Monoclinic Cs4Sb3As2P from first principles

Cs4Sb3As2P was built from Cs4Sb3P3 (Cm; itself made from Cs2P3 by substitution) by replacing 66.7% of the P by As in an ordered pattern.

We optimised the atoms and lattice with plane-wave PBE in VASP, keeping the symmetry. We then ran the hybrid HSE06@PBE (GPAW) on the result. For comparison we relaxed it with the machine-learned potential PET-OMat-S.

Computing times, on virtual CPUs of a shared server
Method | k-points | One run
PBE (VASP) | 4×4×3 | not given
r2SCAN (VASP) | 4×4×3 | not given
HSE06@PBE (GPAW) | 2×2×2 | 92 s on 4 CPUs
PET-OMat-S | n/a | under 1 s on 1 CPU
One run is the wall time to compute the 10-atom cell from scratch, at fixed geometry with those k-points, plus any analysis of its bands, orbitals and charges, which differs between methods.

The formation energy's elemental references include orthorhombic P. In PBE, the conduction edge lies off the points of symmetry and was only roughly located, which at times puts the electron mass 10% or more off.

The crystal is monoclinic (Cm). Its primitive cell in JSON:
{"lattice_angstrom": [[5.0271, -5.5471, -0.0102], [5.0271, 5.5471, -0.0102], [-5.0445, 0.0, 8.406]], "species": ["P", "As", "As", "Sb", "Sb", "Sb", "Cs", "Cs", "Cs", "Cs"], "fractional": [[0.1306, 0.1306, 0.8536], [0.285, 0.285, 0.1239], [0.8655, 0.8655, 0.7026], [0.8471, 0.8471, 0.1654], [0.69, 0.69, 0.8298], [0.1744, 0.1744, 0.3153], [0.767, 0.2489, 0.5082], [0.2489, 0.767, 0.5082], [0.2571, 0.7344, 0.9965], [0.7344, 0.2571, 0.9965]]}

Property | Method and value
Band gap (eV) | PBE gives 0.43, HSE06@PBE gives 0.86
Formation energy (eV/atom) | PBE gives −0.414, PET-OMat-S gives −0.403
Volume per atom (Å³) | PBE gives 46.82, PET-OMat-S gives 46.30
Harmonic-mean electron mass (m_e) | PBE gives 0.695
Harmonic-mean hole mass (m_e) | PBE gives 0.53

In PBE the gap is nearly direct.

At 0 K, PET-OMat-S finds a vibration that is very soft or unstable.